Relaxed structures: Cu2CdSnSTe3

In Cu2CdSnSTe3, one Te atom in 12 (site 2 of 2) was replaced by As, Se or Bi. All runs used one cell of 32 atoms, in which the atoms and the lattice relaxed.

Cu2CdSnSTe3 (Cm), relaxed in r2SCAN+rVV10:
{"group": "Cm", "cell": {"a": 8.545, "b": 8.568, "c": 7.3, "beta": 125.19}, "sites": [["Cd", "2a", 0.4679, 0, 0.4598], ["Cu", "4b", 0.4998, 0.2759, 0.0007], ["S", "2a", 0.1003, 0, 0.2054], ["Sn", "2a", 0.0047, 0, 0.4701], ["Te", "2a", 0.1055, 0.5, 0.1882], ["Te", "4b", 0.1334, 0.25, 0.7639]]}

Cu2CdSnSTe3 (Cm), relaxed in HISS:
{"group": "Cm", "cell": {"a": 8.569, "b": 8.644, "c": 7.307, "beta": 125.09}, "sites": [["Cd", "2a", 0.4693, 0, 0.4612], ["Cu", "4b", 0.0006, 0.223, 0.0004], ["S", "2a", 0.1022, 0, 0.217], ["Sn", "2a", 0.0016, 0, 0.4703], ["Te", "2a", 0.1093, 0.5, 0.1918], ["Te", "4b", 0.1305, 0.2473, 0.7557]]}

Cu2CdSnSTe3 (Cm), relaxed in HSE06:
{"group": "Cm", "cell": {"a": 8.612, "b": 8.677, "c": 7.336, "beta": 125.14}, "sites": [["Cd", "2a", 0.4696, 0, 0.4611], ["Cu", "4b", 0.0002, 0.2231, 0.0005], ["S", "2a", 0.1018, 0, 0.2143], ["Sn", "2a", 0.002, 0, 0.4703], ["Te", "2a", 0.108, 0.5, 0.1896], ["Te", "4b", 0.1314, 0.2479, 0.7581]]}

As substituting for Te (site 2 of 2) in Cu2CdSnSTe3 (Cm), 1 in 12, relaxed in r2SCAN:
32
Lattice="0.0128 8.5799 -0.0089 -8.4576 -4.3088 5.9955 8.5941 4.2967 5.9698" pbc="T T T"
Cu 0.007 1.922 0.033
Cu 0.007 6.655 0.016
Te 0.143 4.298 1.165
S 0.031 8.574 1.249
Cd -2.201 4.285 2.731
Sn -1.942 -0.007 2.796
Cd 2.082 8.382 2.886
Sn 2.319 4.468 2.953
Te 2.204 2.146 4.505
Te 6.475 10.729 4.545
Te -6.324 -2.152 4.574
Te -6.319 2.135 4.568
Te -2.064 2.138 4.561
Te -2.038 6.428 4.566
As 2.207 6.441 4.618
Te 6.454 6.45 4.563
Cu 0.215 6.167 5.855
Cu 4.207 6.665 5.859
Cu -4.192 -1.915 6.023
Cu -4.186 1.914 6.011
Cu 0.102 2.348 5.962
Cu 4.318 10.498 5.955
Te -4.101 4.286 7.136
Te 4.432 4.303 7.055
Te 0.183 8.548 7.071
S 0.075 4.285 7.168
S 4.315 8.564 7.172
S -4.241 0.006 7.263
Cd -2.138 -0.008 8.727
Cd 2.136 4.289 8.708
Sn -1.847 4.277 8.774
Sn 2.393 8.574 8.766

As substituting for Te (site 2 of 2) in Cu2CdSnSTe3 (Cm), 1 in 12, relaxed in PBEsol:
32
Lattice="0.0141 8.4862 -0.0087 -8.3888 -4.2631 5.9469 8.5227 4.2513 5.9195" pbc="T T T"
Cu 0.003 1.897 0.035
Cu 0.002 6.581 0.015
Te 0.132 4.248 1.14
S 0.059 8.477 1.221
Cd -2.182 4.239 2.711
Sn -1.92 -0.011 2.771
Cd 2.073 8.29 2.847
Sn 2.304 4.43 2.931
Te -6.273 2.092 4.549
Te -2.053 2.128 4.542
Te 2.18 2.107 4.476
Te 6.399 6.362 4.547
Te 6.413 10.626 4.525
Te -6.28 -2.114 4.557
Te -2.033 6.342 4.552
As 2.182 6.394 4.609
Cu 0.191 6.106 5.815
Cu 4.182 6.603 5.82
Cu 0.097 2.322 5.911
Cu 4.276 10.384 5.906
Cu -4.166 -1.893 5.977
Cu -4.157 1.888 5.961
Te 4.387 4.264 6.968
Te 0.167 8.454 6.992
Te -4.073 4.236 7.058
S 0.103 4.24 7.084
S 4.302 8.475 7.095
S -4.19 0.004 7.19
Cd 2.125 4.239 8.63
Cd -2.117 -0.009 8.654
Sn -1.817 4.225 8.701
Sn 2.377 8.48 8.693

Se substituting for Te (site 2 of 2) in Cu2CdSnSTe3 (Cm), 1 in 12, relaxed in r2SCAN:
32
Lattice="0.0003 8.5792 -0.0092 -8.487 -4.2962 5.9791 8.6306 4.2835 5.9623" pbc="T T T"
Cu -0.005 1.921 0.029
Cu -0.005 6.674 0.012
Te 0.114 4.31 1.149
S 0.014 0.001 1.278
Cd -2.251 4.289 2.722
Sn -1.961 0.011 2.803
Cd 2.084 8.483 2.839
Sn 2.326 4.34 2.861
Te -2.053 6.437 4.548
Se 2.216 6.374 4.5
Te 6.493 10.729 4.548
Te -6.345 -2.148 4.576
Te 2.207 2.147 4.57
Te -6.354 2.15 4.563
Te -2.084 2.154 4.561
Te 6.48 6.448 4.553
Cu 0.18 6.194 5.859
Cu 4.239 6.621 5.855
Cu -4.195 -1.909 6.009
Cu -4.217 1.936 5.991
Cu 0.063 2.35 5.976
Cu 4.35 10.475 5.967
Te -4.109 4.295 7.137
Te 4.448 4.278 7.063
Te 0.198 8.542 7.05
S 4.311 8.524 7.146
S -4.231 0.025 7.239
S 0.088 4.298 7.16
Cd -2.11 -0.001 8.71
Cd 2.143 4.279 8.714
Sn -1.837 4.295 8.762
Sn 2.403 8.572 8.759

Se substituting for Te (site 2 of 2) in Cu2CdSnSTe3 (Cm), 1 in 12, relaxed in PBEsol:
32
Lattice="-0.001 8.4946 -0.0086 -8.4138 -4.2523 5.9291 8.5544 4.2403 5.9106" pbc="T T T"
Cu -0.012 1.898 0.033
Cu -0.016 6.608 0.015
Te 0.103 4.264 1.117
S 0.039 8.494 1.24
Cd -2.228 4.248 2.695
Sn -1.935 0.013 2.78
Sn 2.314 4.3 2.837
Cd 2.073 8.401 2.81
Te -6.311 2.112 4.544
Te -2.078 2.151 4.542
Se 2.186 6.333 4.486
Te -2.044 6.358 4.53
Te 6.415 6.369 4.537
Te 6.422 10.639 4.529
Te -6.297 -2.109 4.56
Te 2.177 2.109 4.55
Cu 0.173 6.136 5.808
Cu 4.189 6.553 5.804
Cu -4.192 1.916 5.943
Cu 0.05 2.332 5.928
Cu 4.3 10.363 5.92
Cu -4.165 -1.889 5.96
Te 4.403 4.232 6.979
Te 0.184 8.461 6.971
Te -4.079 4.254 7.057
S 0.113 4.261 7.077
S 4.294 8.432 7.066
S -4.169 0.024 7.159
Cd -2.087 0.003 8.635
Cd 2.131 4.236 8.635
Sn -1.81 4.254 8.69
Sn 2.387 8.488 8.687

Se substituting for Te (site 2 of 2) in Cu2CdSnSTe3 (Cm), 1 in 12, relaxed in HISS:
32
Lattice="0.0008 8.6014 -0.0106 -8.4593 -4.309 5.9509 8.6176 4.2941 5.9544" pbc="T T T"
Cu 0.005 1.921 0.029
Cu 0.006 6.7 0.009
Te 0.133 4.323 1.163
S -0.013 0.001 1.336
Cd -2.231 4.297 2.719
Sn -1.972 0.008 2.797
Cd 2.087 8.514 2.831
Sn 2.3 4.346 2.854
Se 2.223 6.367 4.424
Te -6.318 -2.175 4.505
Te -2.065 2.138 4.502
Te -6.323 2.171 4.496
Te 2.217 2.176 4.521
Te -2.04 6.471 4.489
Te 6.482 6.482 4.5
Te 6.495 10.737 4.498
Cu 0.191 6.205 5.84
Cu 4.245 6.644 5.839
Cu -4.18 -1.911 5.987
Cu -4.193 1.932 5.967
Cu 0.075 2.363 5.96
Cu 4.359 10.496 5.954
Te 0.221 8.565 7.05
Te -4.075 4.304 7.125
Te 4.469 4.288 7.069
S 0.063 4.307 7.208
S 4.287 8.549 7.196
S -4.243 0.025 7.279
Cd -2.092 -0.005 8.687
Sn -1.849 4.304 8.736
Cd 2.156 4.289 8.691
Sn 2.388 8.589 8.735

Se substituting for Te (site 2 of 2) in Cu2CdSnSTe3 (Cm), 1 in 12, relaxed in HSE06:
32
Lattice="0.0003 8.6358 -0.0107 -8.5012 -4.3257 5.9714 8.6599 4.3107 5.9744" pbc="T T T"
Cu 0.001 1.929 0.029
Cu 0.001 6.727 0.009
Te 0.132 4.34 1.153
S -0.006 0.002 1.325
Cd -2.24 4.315 2.727
Sn -1.98 0.009 2.807
Cd 2.101 8.548 2.84
Sn 2.314 4.363 2.863
Te -6.351 -2.179 4.535
Te -6.358 2.175 4.525
Te -2.077 2.152 4.531
Se 2.231 6.399 4.457
Te -2.052 6.492 4.518
Te 6.509 6.504 4.53
Te 6.522 10.785 4.527
Te 2.225 2.179 4.55
Cu 0.19 6.232 5.86
Cu 4.262 6.667 5.859
Cu -4.201 -1.919 6.006
Cu -4.217 1.94 5.987
Cu 0.073 2.372 5.981
Cu 4.375 10.536 5.976
Te -4.098 4.321 7.137
Te 4.488 4.304 7.079
Te 0.219 8.6 7.061
S 0.072 4.325 7.215
S 4.315 8.58 7.204
S -4.254 0.024 7.287
Cd -2.099 -0.004 8.716
Cd 2.169 4.305 8.72
Sn -1.856 4.322 8.767
Sn 2.401 8.624 8.766

Bi substituting for Te (site 2 of 2) in Cu2CdSnSTe3 (Cm), 1 in 12, relaxed in r2SCAN:
32
Lattice="0.0233 8.6444 0.0017 -8.483 -4.3443 6.0508 8.6193 4.347 6.0349" pbc="T T T"
Te 0.141 4.302 1.129
S -0.017 -0.013 1.194
Sn -1.917 -0.019 2.823
Cd -2.137 4.296 2.789
Cd 2.081 8.608 2.769
Sn 2.346 4.462 2.885
Te 2.208 2.191 4.52
Te -6.346 -2.182 4.603
Te -6.332 2.137 4.609
Te -2.055 2.129 4.596
Te -2.027 6.466 4.603
Te 6.467 6.468 4.583
Te 6.49 10.797 4.59
Bi 2.219 6.605 4.771
Cu -4.202 -1.973 6.033
Cu -4.189 1.886 6.04
Cu 0.106 2.407 6
Cu 4.327 10.619 6.004
Cu 8.628 11.029 6.031
Cu 0.005 6.259 6.166
Cu 4.471 6.775 6.169
Te -4.083 4.287 7.146
Te 4.454 4.352 7.17
Te 0.189 8.68 7.2
S -4.235 -0.047 7.266
S 0.049 4.296 7.303
S 4.371 8.73 7.316
Cd -2.19 -0.052 8.809
Cd 2.143 4.333 8.818
Sn -1.897 4.295 8.882
Sn 2.421 8.645 8.891
Cu 0.134 1.93 12.073

Bi substituting for Te (site 2 of 2) in Cu2CdSnSTe3 (Cm), 1 in 12, relaxed in PBEsol:
32
Lattice="0.0283 8.5384 0.0033 -8.4193 -4.295 6.0049 8.5542 4.3001 5.9901" pbc="T T T"
Te 0.134 4.248 1.105
S 0.037 8.519 1.172
Cd 2.077 8.499 2.732
Sn -1.901 -0.027 2.8
Cd -2.113 4.243 2.773
Sn 2.334 4.418 2.863
Te 2.186 2.145 4.5
Te -6.309 -2.14 4.588
Te -6.287 2.088 4.595
Te -2.041 2.113 4.583
Te -2.028 6.367 4.596
Te 6.422 6.371 4.572
Te 6.439 10.682 4.577
Bi 2.2 6.538 4.769
Cu -4.186 -1.951 5.992
Cu -4.16 1.856 5.992
Cu 0.104 2.373 5.957
Cu 8.55 6.199 5.983
Cu 4.293 10.505 5.962
Cu 8.561 10.898 5.983
Cu -0.011 6.187 6.124
Cu 4.444 6.72 6.126
Te -4.055 4.226 7.074
Te 4.408 4.32 7.086
Te 0.181 8.576 7.13
S -4.184 -0.05 7.199
S 0.078 4.245 7.223
S 4.372 8.647 7.25
Cd -2.17 -0.052 8.741
Cd 2.133 4.281 8.743
Sn -1.865 4.236 8.816
Sn 2.416 8.543 8.826

Bi substituting for Te (site 2 of 2) in Cu2CdSnSTe3 (Cm), 1 in 12, relaxed in r2SCAN+rVV10:
32
Lattice="0.0238 8.5967 0.0013 -8.4256 -4.3213 6.0254 8.5571 4.3235 6.0037" pbc="T T T"
Te 0.14 4.278 1.12
S -0.014 -0.014 1.182
Cd 2.067 8.557 2.747
Sn -1.901 -0.022 2.811
Cd -2.122 4.269 2.774
Sn 2.333 4.445 2.877
Te 2.187 2.175 4.491
Te -6.302 -2.166 4.587
Te -6.292 2.119 4.591
Te -2.045 2.118 4.576
Te -2.01 6.424 4.584
Te 6.419 6.425 4.563
Te 6.44 10.738 4.569
Bi 2.203 6.579 4.755
Cu -4.17 -1.967 6.008
Cu -4.164 1.873 6.014
Cu 0.103 2.394 5.972
Cu 4.289 10.566 5.975
Cu 8.562 10.965 6.002
Cu 0.005 6.23 6.147
Cu 4.443 6.742 6.149
Te -4.058 4.259 7.107
Te 4.42 4.33 7.129
S -4.207 -0.05 7.229
Te 0.158 0.042 7.161
S 0.049 4.272 7.264
S 4.341 8.691 7.277
Cd -2.178 -0.056 8.766
Sn -1.885 4.267 8.844
Cd 2.125 4.308 8.772
Sn 2.403 8.597 8.851
Cu 0.13 1.92 12.018

Bi substituting for Te (site 2 of 2) in Cu2CdSnSTe3 (Cm), 1 in 12, relaxed in HSE06:
32
Lattice="0.0276 8.7258 -0.0008 -8.4631 -4.3911 6.0608 8.6052 4.3906 6.0509" pbc="T T T"
Te 0.156 4.345 1.119
S -0.035 -0.004 1.236
Sn -1.922 -0.003 2.824
Cd -2.114 4.335 2.784
Cd 2.109 8.696 2.771
Sn 2.333 4.477 2.886
Te 2.203 2.217 4.49
Te -6.323 -2.218 4.587
Te -2.052 2.142 4.564
Te -6.314 2.178 4.582
Te -1.953 6.547 4.55
Te 6.418 6.548 4.562
Te 6.483 10.89 4.566
Bi 2.207 6.646 4.732
Cu -4.149 -1.984 6.03
Cu 0.107 2.431 6.007
Cu 8.588 6.338 6.038
Cu 4.318 10.703 6.009
Cu -4.175 1.898 6.06
Cu 8.614 11.142 6.054
Cu 0.021 6.301 6.238
Cu 4.469 6.831 6.237
Te -4.045 4.334 7.145
Te 4.456 4.381 7.197
Te 0.213 8.759 7.216
S -4.229 -0.05 7.31
S 0.032 4.316 7.384
S 4.339 8.805 7.378
Cd -2.171 -0.056 8.828
Sn -1.919 4.336 8.91
Cd 2.154 4.374 8.861
Sn 2.401 8.733 8.923
